Relaxed structures: NbC

In NbC, every Nb atom was replaced by Ti or Ta. Each began in the structure of NbC, and the atoms and the lattice relaxed within its symmetry.

NbC (P-6m2), relaxed in LDA (GPAW):
{"group": "P-6m2", "cell": {"a": 3.005, "c": 2.835}, "sites": [["C", "1f", "2/3", "1/3", 0.5], ["Nb", "1a", 0, 0, 0]]}

TiC (P-6m2), unstable to distortion according to a learned potential, relaxed in LDA (SIESTA):
{"group": "P-6m2", "cell": {"a": 2.991, "c": 2.664}, "sites": [["C", "1f", "2/3", "1/3", 0.5], ["Ti", "1a", 0, 0, 0]]}
